Relaxed structures from a DFT study of In on Zr's site in ZrO2 (P21/c)

They can include metastable forms, forms that only their symmetry keeps from distorting, and reference structures, such as a clean host or a free molecule. Many lattices were held, and may come from another functional.

A supercell with the defect (1 In, 48 O and 23 Zr atoms, charge -1), relaxed in r2SCAN:
72
Lattice="6.0116 -5.229 -5.2649 6.0116 5.229 -5.2649 9.4467 0 5.2437" pbc="T T T"
In 12.944 0.174 -8.99
O 11.313 1.354 -7.993
O 11.805 -1.39 -7.775
O 8.511 0.859 -7.068
O 13.701 0.871 -7.003
Zr 10.27 -0.214 -6.805
Zr 15.417 -0.221 -6.799
Zr 7.347 -2.846 -6.364
Zr 7.337 2.406 -6.366
O 14.238 -1.764 -6.097
O 9.088 -1.747 -6.107
O 9.085 3.472 -6.099
O 10.928 1.256 -5.382
O 16.078 1.275 -5.383
O 6.254 -1.255 -5.156
O 11.41 -1.272 -5.156
O 16.56 -1.268 -5.161
O 6.23 3.948 -5.186
O 8.084 -3.427 -4.464
O 8.086 1.757 -4.443
O 13.232 1.771 -4.423
Zr 9.804 -2.406 -4.177
Zr 14.986 -2.399 -4.176
Zr 9.837 2.837 -4.165
Zr 14.979 2.839 -4.174
Zr 6.913 0.221 -3.744
Zr 12.063 0.214 -3.75
Zr 17.219 0.226 -3.749
O 13.807 -0.861 -3.478
O 18.948 -0.863 -3.487
O 8.663 -0.843 -3.469
O 8.736 4.348 -3.443
O 10.495 -3.878 -2.754
O 5.336 1.329 -2.756
O 10.492 1.347 -2.755
O 15.636 1.351 -2.76
O 5.842 -1.351 -2.527
O 10.977 -1.342 -2.525
O 16.122 -1.347 -2.538
O 11.019 3.879 -2.52
O 12.809 -4.363 -1.821
O 2.519 0.855 -1.815
O 7.661 0.864 -1.813
O 12.814 0.858 -1.819
Zr 4.255 -0.231 -1.538
Zr 9.402 -0.217 -1.541
Zr 14.555 -0.223 -1.543
Zr 6.491 -2.851 -1.119
Zr 11.639 -2.83 -1.117
Zr 6.479 2.394 -1.109
Zr 11.644 2.395 -1.121
O 8.227 -1.743 -0.832
O 13.367 -1.74 -0.846
O 13.371 3.482 -0.848
O 15.165 -3.916 -0.199
O 4.911 1.263 -0.124
O 10.065 1.268 -0.133
O 15.209 1.268 -0.137
O 5.399 -1.268 0.102
O 10.551 -1.265 0.097
O 12.383 -3.474 0.81
O 12.392 1.747 0.804
O 7.233 1.75 0.824
Zr 14.151 -2.423 1.082
Zr 14.129 2.844 1.08
Zr 6.049 0.217 1.52
Zr 11.223 0.213 1.505
O 7.8 -0.85 1.787
O 12.957 -0.876 1.783
O 9.647 1.339 2.48
O 10.124 -1.347 2.716
Zr 8.547 -0.206 3.72

A supercell with the defect (1 In, 48 O and 23 Zr atoms, charge -1), relaxed in HSE06:
72
Lattice="5.9601 -5.2327 -5.182 5.9601 5.2327 -5.182 9.4124 0 5.2144" pbc="T T T"
In 12.845 0.172 -8.842
O 11.225 1.359 -7.853
O 11.71 -1.401 -7.652
O 8.42 0.827 -6.93
O 13.577 0.835 -6.837
Zr 10.191 -0.212 -6.695
Zr 15.305 -0.219 -6.667
Zr 7.285 -2.845 -6.262
Zr 7.276 2.41 -6.264
O 9.037 -1.781 -6.031
O 14.16 -1.801 -6.004
O 9.034 3.441 -6.022
O 10.85 1.252 -5.272
O 15.972 1.271 -5.256
O 6.199 -1.252 -5.083
O 11.329 -1.269 -5.065
O 16.449 -1.265 -5.052
O 6.177 3.953 -5.111
O 8.004 -3.397 -4.355
O 8.005 1.789 -4.336
O 13.121 1.807 -4.297
Zr 9.737 -2.409 -4.097
Zr 14.886 -2.405 -4.078
Zr 9.767 2.836 -4.083
Zr 14.879 2.837 -4.076
Zr 6.863 0.216 -3.675
Zr 11.985 0.212 -3.664
Zr 17.112 0.221 -3.644
O 8.623 -0.813 -3.425
O 13.74 -0.829 -3.418
O 18.852 -0.833 -3.409
O 8.699 4.384 -3.401
O 10.428 -3.876 -2.677
O 5.297 1.33 -2.697
O 10.425 1.351 -2.678
O 15.541 1.356 -2.666
O 5.798 -1.358 -2.487
O 16.023 -1.353 -2.461
O 10.906 -1.348 -2.468
O 10.948 3.876 -2.461
O 2.478 0.824 -1.76
O 12.71 -4.401 -1.729
O 7.591 0.83 -1.739
O 12.715 0.826 -1.728
Zr 4.224 -0.228 -1.507
Zr 9.343 -0.215 -1.493
Zr 14.467 -0.22 -1.478
Zr 6.451 -2.852 -1.083
Zr 11.571 -2.83 -1.063
Zr 6.44 2.397 -1.074
Zr 11.577 2.399 -1.067
O 8.199 -1.778 -0.822
O 13.309 -1.774 -0.818
O 13.315 3.451 -0.82
O 15.08 -3.923 -0.135
O 4.883 1.259 -0.097
O 10.009 1.264 -0.089
O 15.126 1.264 -0.075
O 5.368 -1.265 0.11
O 10.491 -1.262 0.123
O 12.296 -3.445 0.869
O 7.173 1.784 0.866
O 12.304 1.779 0.863
Zr 14.073 -2.428 1.115
Zr 14.053 2.84 1.114
Zr 6.021 0.212 1.525
Zr 11.165 0.209 1.527
O 7.784 -0.818 1.765
O 12.91 -0.845 1.781
O 9.603 1.344 2.493
O 10.075 -1.352 2.711
Zr 8.511 -0.204 3.704

A supercell with the defect (1 In, 48 O and 23 Zr atoms, charge -1), relaxed in PBEsol:
72
Lattice="5.9911 -5.2155 -5.237 5.9911 5.2155 -5.237 9.3928 0 5.191" pbc="T T T"
In 12.894 0.179 -8.947
O 11.261 1.354 -7.944
O 11.766 -1.392 -7.747
O 8.472 0.836 -7.013
O 13.637 0.846 -6.95
Zr 10.237 -0.221 -6.775
Zr 15.362 -0.226 -6.774
Zr 7.316 -2.844 -6.331
Zr 7.306 2.393 -6.331
O 9.064 -1.764 -6.097
O 14.19 -1.781 -6.096
O 9.06 3.442 -6.089
O 10.875 1.25 -5.352
O 16.002 1.268 -5.361
O 16.497 -1.264 -5.159
O 6.213 3.936 -5.17
O 6.239 -1.25 -5.139
O 11.371 -1.267 -5.147
O 8.042 -3.393 -4.427
O 8.044 1.772 -4.406
O 13.165 1.786 -4.395
Zr 9.771 -2.393 -4.165
Zr 14.924 -2.388 -4.173
Zr 9.803 2.834 -4.154
Zr 14.917 2.837 -4.171
Zr 6.88 0.226 -3.728
Zr 12.006 0.219 -3.742
Zr 17.138 0.23 -3.748
O 8.637 -0.82 -3.477
O 13.755 -0.84 -3.494
O 18.87 -0.845 -3.51
O 8.718 4.362 -3.454
O 15.557 1.349 -2.758
O 10.441 -3.865 -2.742
O 5.306 1.326 -2.737
O 10.439 1.345 -2.744
O 16.056 -1.346 -2.555
O 5.825 -1.351 -2.529
O 10.935 -1.342 -2.535
O 10.977 3.865 -2.529
O 12.739 -4.373 -1.811
O 2.5 0.833 -1.79
O 7.618 0.841 -1.795
O 12.746 0.836 -1.811
Zr 14.492 -0.229 -1.559
Zr 4.241 -0.236 -1.536
Zr 9.364 -0.223 -1.548
Zr 6.455 -2.85 -1.119
Zr 11.579 -2.828 -1.126
Zr 6.445 2.38 -1.111
Zr 11.584 2.381 -1.131
O 8.197 -1.759 -0.858
O 13.314 -1.756 -0.88
O 13.316 3.453 -0.883
O 15.086 -3.91 -0.215
O 15.128 1.261 -0.152
O 4.879 1.256 -0.122
O 10.008 1.261 -0.14
O 5.381 -1.264 0.082
O 10.507 -1.261 0.07
O 12.314 -3.447 0.802
O 7.186 1.764 0.824
O 12.321 1.759 0.794
Zr 14.086 -2.41 1.049
Zr 14.062 2.839 1.046
Zr 6.01 0.221 1.5
Zr 11.16 0.217 1.477
O 12.9 -0.856 1.731
O 7.767 -0.83 1.742
O 9.588 1.337 2.455
O 10.077 -1.346 2.671
Zr 8.503 -0.212 3.675
